Monoclinic Ag2HfSSe2 from first principles

Ag2HfSSe2 was derived from Cu2HfSSe2 (C2/m) by replacing Cu by Ag.

We optimised the atoms and lattice with plane-wave r2SCAN in VASP, keeping the symmetry. We then ran the hybrid HSE06 (VASP) on the result. For comparison we relaxed it with PBEsol (VASP).

Computing times, on virtual CPUs of a shared Intel Xeon server
Method | k-points | One run
r2SCAN (VASP) | 6×4×6 | 4.2 min on 16 CPUs
PBEsol (VASP) | 6×4×6 | 3.3 min on 4 CPUs
OFR2 (VASP) | 6×4×6 | 2.6 min on 16 CPUs
HSE06 (VASP) | 3×2×3 | 5.1 min on 16 CPUs
One run is the wall time to compute the 12-atom cell from scratch, at fixed geometry with those k-points, plus any analysis of its bands, orbitals and charges, which differs between methods.

The formation energy's elemental references include the S8 molecule. Optical values are for the mean permittivity over polarisations, from direct transitions, broadened by 0.1 eV or more, and lack excitons, local fields and phonons. They have a k-mesh of their own (8×6×8), which can leave them a few per cent off. For HSE06 they come from the transitions of r2SCAN, all moved by the difference between the direct gaps, which can jump by a few tenths of an eV where that gap changes its k-point or its bands. The onset of absorption is not the band gap. In tests on known crystals, it was typically 23% too low in PBEsol and 8% too low in r2SCAN, but 9% too high with the hybrid HSE06. In tests on transparent crystals, the index at 589 nm was typically 11% too high in PBEsol and 6% too high in r2SCAN, and 3 or 4% off with the hybrid HSE06.

The crystal is monoclinic (C2/m). Its primitive cell in extended XYZ format, in Å:
12
Lattice="3.8668 0 0 0 7.3159 0.4234 -1.9334 -0.472 9.8512" pbc="T T T"
S 0 6.373 2.452
S 1.933 0.471 7.823
Ag 0 1.319 0.467
Ag 1.933 5.525 9.808
Ag 0 3.369 6.179
Ag 1.933 3.475 4.095
Se 0 1.193 4.81
Se 1.933 5.651 5.465
Se 0 4.273 8.573
Se 1.933 2.57 1.702
Hf 0 6.476 7.29
Hf 1.933 0.368 2.985

Property | Method and value
Band gap (eV) | r2SCAN gives 1.07, HSE06 gives 1.65, PBEsol gives 0.61
Formation energy (eV/atom) | r2SCAN gives −0.832, PBEsol gives −0.691
Volume per atom (Å³) | r2SCAN gives 23.29, PBEsol gives 22.14
Onset of strong absorption (10 per μm), in eV | r2SCAN gives 2.06, HSE06 gives 2.49, PBEsol gives 1.63
Reflectance at 589 nm (%) | r2SCAN gives 31.9, HSE06 gives 28.4, PBEsol gives 37.6
Refractive index at 589 nm | r2SCAN gives 3.51, HSE06 gives 3.28, PBEsol gives 3.88

In r2SCAN the gap is direct; the valence edge is mainly Se p and Ag d; the conduction edge is mainly Hf d.

At 0 K, the machine-learned potential MACE-MPA-0 finds a vibration that is very soft or unstable.